Crystal record: Ni3In4Sn (P4mm)

This crystal was modelled from Cu3In4Sn (Cmm2; itself made from In by substitution) by replacing Cu by Ni.

Method
r2SCAN: meta-GGA DFT (VASP), gave the structure
PBEsol: plane-wave DFT (GPAW), relaxed for itself
PET-OMat-S: machine-learned potential, relaxed for itself

Computing times, on virtual CPUs of a shared Intel Xeon server
Method | k-points | One run
r2SCAN (VASP) | 11×11×2 | not given
PBEsol (GPAW) | 11×11×2 | 2.5 min on 4 CPUs
rSCAN (VASP) | 11×11×2 | not given
PET-OMat-S | n/a | under 1 s on 1 CPU
One run is the wall time to compute the 8-atom cell from scratch, at fixed geometry with those k-points, plus any analysis of its bands, orbitals and charges, which differs between methods.

A machine-learned potential finds that this structure, once disturbed, distorts and gains at least 9 meV per atom. In a related crystal, the density of states at E_F still moved on a denser k-mesh. The properties listed below are for a state with no moment on Ni. The density of states is a broadened average over interpolated bands, and can be 20% or more from the value at the Fermi level itself.

Structure
data_Ni3In4Sn
_symmetry_space_group_name_H-M 'P4mm'
_symmetry_Int_Tables_number 99
_cell_length_a 3.141
_cell_length_b 3.141
_cell_length_c 14.685
_cell_angle_alpha 90
_cell_angle_beta 90
_cell_angle_gamma 90
loop_
_atom_site_label
_atom_site_fract_x
_atom_site_fract_y
_atom_site_fract_z
Ni1 0.5 0.5 0.4154
Ni2 0.5 0.5 0.6269
Ni3 0.5 0.5 0.8348
In1 0 0 0.9437
In2 0.5 0.5 0.1191
In3 0 0 0.5214
In4 0 0 0.7315
Sn1 0 0 0.3073

Properties
Property | r2SCAN | PBEsol | PET-OMat-S
Formation energy (eV/atom) | −0.057 | −0.101 | −0.054
Volume per atom (Å³) | 18.11 | 17.62 | 18.89
Density of states at E_F (states/eV per atom) | 0.42 | 0.43 | n/a

It has no band gap in r2SCAN.

Stability
At 0 K, PET-OMat-S finds a vibration that is very soft or unstable.